Computed properties of Hf3Zr4C2N5 (I4mm)

The starting structure is that of ZrN (Fm-3m), with 2/7 of the N replaced by C and 3/7 of the Zr replaced by Hf in one ordered arrangement.

Method
Structure relaxed by PBEsol in the program VASP. Relaxed separately: the machine-learned potential PET-MAD-S 1.6.

Computing times, on virtual CPUs of a shared server
Method | k-points | One run
PBEsol (VASP) | 10×10×10 | 2.7 min on 8 CPUs
PET-MAD-S 1.6 | n/a | under 1 s on 1 CPU
One run is the wall time to compute the 14-atom cell from scratch, at fixed geometry with those k-points, plus any analysis of its bands, orbitals and charges, which differs between methods.

The density of states is a broadened average over interpolated bands, and can be 20% or more from the value at the Fermi level itself. The formation energy's elemental references include diamond-cubic C. The k-mesh alone can make changes of about 3% in the density of states, so its trend here is hardly resolved.

Structure
The crystal is tetragonal (I4mm). Its primitive cell in POSCAR format:
Hf3Zr4C2N5
1.0
-3.2229 0 0
0 -3.2229 0
-1.6115 1.6115 15.9971
C N Zr Hf
2 5 4 3
Direct
0.4308 0.5692 0.1384
0.8569 0.1431 0.2862
0.0009 0.9991 0.9981
0.2843 0.7157 0.4314
0.7129 0.2871 0.5743
0.1429 0.8571 0.7142
0.5713 0.4287 0.8575
0.3575 0.6425 0.2851
0.7859 0.2141 0.4282
0.2132 0.7868 0.5736
0.0724 0.9276 0.8552
0.9288 0.0712 0.1424
0.6423 0.3577 0.7154
0.5 0.5 0

Properties
Property | PBEsol | PET-MAD-S 1.6
Formation energy (eV/atom) | −1.706 | −1.727
Volume per atom (Å³) | 11.87 | 12.20
Bulk modulus (GPa) | n/a | 211
Density of states within 0.4 eV of E_F (states/eV per atom) | 0.26 | n/a

It has no band gap in PBEsol, and the states at the Fermi level are mainly Zr d and Hf d.

Stability
At 0 K, PET-MAD-S 1.6 finds no imaginary vibration in a supercell of 56 atoms.